Relaxed structures: CaO

In CaO, a fraction x of the Ca atoms was replaced by Sr. Every composition used one cell of 8 atoms with 4 of these sites, and the atoms and the lattice relaxed.

CaO (F-43m), relaxed in AM05 (VASP):
{"group": "F-43m", "cell": {"a": 5.195}, "sites": [["Ca", "4a", 0, 0, 0], ["O", "4c", 0.25, 0.25, 0.25]]}

CaO (F-43m), relaxed in r2SCAN+D4 (our DFT code):
{"group": "F-43m", "cell": {"a": 5.201}, "sites": [["Ca", "4a", 0, 0, 0], ["O", "4c", 0.25, 0.25, 0.25]]}

CaO (F-43m), relaxed in MS-B86bl (VASP):
{"group": "F-43m", "cell": {"a": 5.3}, "sites": [["Ca", "4a", 0, 0, 0], ["O", "4c", 0.25, 0.25, 0.25]]}

CaO (F-43m), relaxed in PBEsol+D3 (SIESTA):
{"group": "F-43m", "cell": {"a": 5.163}, "sites": [["Ca", "4a", 0, 0, 0], ["O", "4c", 0.25, 0.25, 0.25]]}

SrCa3O4 (P-43m), relaxed in PBEsol (our DFT code):
{"group": "P-43m", "cell": {"a": 5.268}, "sites": [["Ca", "3c", 0, 0.5, 0.5], ["O", "4e", 0.2594, 0.2594, 0.2594], ["Sr", "1a", 0, 0, 0]]}

SrCa3O4 (P-43m), relaxed in r2SCAN+D4 (our DFT code):
{"group": "P-43m", "cell": {"a": 5.292}, "sites": [["Ca", "3c", 0, 0.5, 0.5], ["O", "4e", 0.2597, 0.2597, 0.2597], ["Sr", "1a", 0, 0, 0]]}

SrCaO2 (P-4m2), relaxed in r2SCAN (our DFT code):
{"group": "P-4m2", "cell": {"a": 3.822, "c": 5.379}, "sites": [["Ca", "1c", 0.5, 0.5, 0.5], ["O", "2g", 0, 0.5, 0.7306], ["Sr", "1a", 0, 0, 0]]}

SrCaO2 (P-4m2), relaxed in PBEsol (our DFT code):
{"group": "P-4m2", "cell": {"a": 3.795, "c": 5.337}, "sites": [["Ca", "1c", 0.5, 0.5, 0.5], ["O", "2g", 0, 0.5, 0.731], ["Sr", "1a", 0, 0, 0]]}

SrCaO2 (P-4m2), relaxed in AM05 (VASP):
{"group": "P-4m2", "cell": {"a": 3.81, "c": 5.368}, "sites": [["Ca", "1c", 0.5, 0.5, 0.5], ["O", "2g", 0, 0.5, 0.7305], ["Sr", "1a", 0, 0, 0]]}

SrCaO2 (P-4m2), relaxed in r2SCAN+D4 (our DFT code):
{"group": "P-4m2", "cell": {"a": 3.813, "c": 5.367}, "sites": [["Ca", "1c", 0.5, 0.5, 0.5], ["O", "2g", 0, 0.5, 0.7305], ["Sr", "1a", 0, 0, 0]]}

SrCaO2 (P-4m2), relaxed in MS-B86bl (VASP):
{"group": "P-4m2", "cell": {"a": 3.881, "c": 5.44}, "sites": [["Ca", "1c", 0.5, 0.5, 0.5], ["O", "2g", 0, 0.5, 0.7328], ["Sr", "1a", 0, 0, 0]]}

SrCaO2 (P-4m2), relaxed in PBEsol+D3 (SIESTA):
{"group": "P-4m2", "cell": {"a": 3.782, "c": 5.31}, "sites": [["Ca", "1c", 0.5, 0.5, 0.5], ["O", "2g", 0, 0.5, 0.7305], ["Sr", "1a", 0, 0, 0]]}

Sr3CaO4 (P-43m), relaxed in PBEsol (our DFT code):
{"group": "P-43m", "cell": {"a": 5.447}, "sites": [["Ca", "1b", 0.5, 0.5, 0.5], ["O", "4e", 0.2594, 0.2594, 0.7406], ["Sr", "3d", 0, 0, 0.5]]}

Sr3CaO4 (P-43m), relaxed in r2SCAN+D4 (our DFT code):
{"group": "P-43m", "cell": {"a": 5.477}, "sites": [["Ca", "1b", 0.5, 0.5, 0.5], ["O", "4e", 0.2597, 0.2597, 0.7403], ["Sr", "3d", 0, 0, 0.5]]}

SrO (F-43m), relaxed in r2SCAN+D4 (our DFT code):
{"group": "F-43m", "cell": {"a": 5.572}, "sites": [["O", "4c", 0.25, 0.25, 0.25], ["Sr", "4a", 0, 0, 0]]}

SrO (F-43m), relaxed in MS-B86bl (VASP):
{"group": "F-43m", "cell": {"a": 5.646}, "sites": [["O", "4c", 0.25, 0.25, 0.25], ["Sr", "4a", 0, 0, 0]]}

SrO (F-43m), relaxed in PBEsol+D3 (SIESTA):
{"group": "F-43m", "cell": {"a": 5.511}, "sites": [["O", "4c", 0.25, 0.25, 0.25], ["Sr", "4a", 0, 0, 0]]}
